Relaxed structures: PF3

Hydrostatic pressure was applied to PF3. The atoms and the lattice relaxed at each pressure.

PF3 (Ama2), relaxed in rev-vdW-DF2 (VASP):
{"group": "Ama2", "cell": {"a": 7.805, "b": 8.101, "c": 4.285}, "sites": [["F", "4b", 0.25, 0.4972, 0.8762], ["F", "8c", 0.0968, 0.3407, 0.2597], ["P", "4b", 0.25, 0.3129, 0.0154]]}

PF3 (Ama2), relaxed in r2SCAN+D3(BJ) (VASP):
{"group": "Ama2", "cell": {"a": 7.775, "b": 7.951, "c": 4.211}, "sites": [["F", "4b", 0.25, 0.4987, 0.8776], ["F", "8c", 0.0982, 0.3391, 0.2595], ["P", "4b", 0.25, 0.3128, 0.0143]]}

PF3 (Ama2), at 2 GPa, relaxed in HSE06+D3 (VASP):
{"group": "Ama2", "cell": {"a": 7.532, "b": 7.867, "c": 4.095}, "sites": [["F", "4b", 0.25, 0.0072, 0.3739], ["F", "8c", 0.0943, 0.3458, 0.2629], ["P", "4b", 0.25, 0.3195, 0.0113]]}

PF3 (Ama2), at 2 GPa, relaxed in rev-vdW-DF2 (VASP):
{"group": "Ama2", "cell": {"a": 7.392, "b": 7.921, "c": 3.971}, "sites": [["F", "4b", 0.25, 0.0159, 0.3683], ["F", "8c", 0.0889, 0.3491, 0.2697], ["P", "4b", 0.25, 0.3241, 0.0033]]}

PF3 (Ama2), at 2 GPa, relaxed in r2SCAN+D3(BJ) (VASP):
{"group": "Ama2", "cell": {"a": 7.388, "b": 7.788, "c": 3.957}, "sites": [["F", "4b", 0.25, 0.0143, 0.3694], ["F", "8c", 0.0907, 0.3476, 0.2681], ["P", "4b", 0.25, 0.3225, 0.0055]]}

PF3 (Ama2), at 4 GPa, relaxed in HSE06+D3 (VASP):
{"group": "Ama2", "cell": {"a": 7.296, "b": 7.754, "c": 3.926}, "sites": [["F", "4b", 0.25, 0.0152, 0.3685], ["F", "8c", 0.0897, 0.3489, 0.2687], ["P", "4b", 0.25, 0.3235, 0.0051]]}

PF3 (Ama2), at 4 GPa, relaxed in rev-vdW-DF2 (VASP):
{"group": "Ama2", "cell": {"a": 7.185, "b": 7.804, "c": 3.834}, "sites": [["F", "4b", 0.25, 0.0226, 0.3639], ["F", "8c", 0.0848, 0.3514, 0.2747], ["P", "4b", 0.25, 0.3267, 0.9976]]}

PF3 (Ama2), at 4 GPa, relaxed in r2SCAN+D3(BJ) (VASP):
{"group": "Ama2", "cell": {"a": 7.184, "b": 7.693, "c": 3.828}, "sites": [["F", "4b", 0.25, 0.021, 0.365], ["F", "8c", 0.0866, 0.3504, 0.2728], ["P", "4b", 0.25, 0.3258, 0.0004]]}

PF3 (Ama2), at 8 GPa, relaxed in HSE06+D3 (VASP):
{"group": "Ama2", "cell": {"a": 7.017, "b": 7.599, "c": 3.732}, "sites": [["F", "4b", 0.25, 0.0237, 0.3617], ["F", "8c", 0.0841, 0.3518, 0.276], ["P", "4b", 0.25, 0.3266, 0.9973]]}

PF3 (Ama2), at 8 GPa, relaxed in rev-vdW-DF2 (VASP):
{"group": "Ama2", "cell": {"a": 6.921, "b": 7.668, "c": 3.669}, "sites": [["F", "4b", 0.25, 0.0303, 0.3584], ["F", "8c", 0.0794, 0.3539, 0.2813], ["P", "4b", 0.25, 0.3294, 0.99]]}

PF3 (Ama2), at 8 GPa, relaxed in r2SCAN+D3(BJ) (VASP):
{"group": "Ama2", "cell": {"a": 6.927, "b": 7.576, "c": 3.671}, "sites": [["F", "4b", 0.25, 0.0287, 0.3596], ["F", "8c", 0.0813, 0.3533, 0.2789], ["P", "4b", 0.25, 0.3291, 0.9936]]}
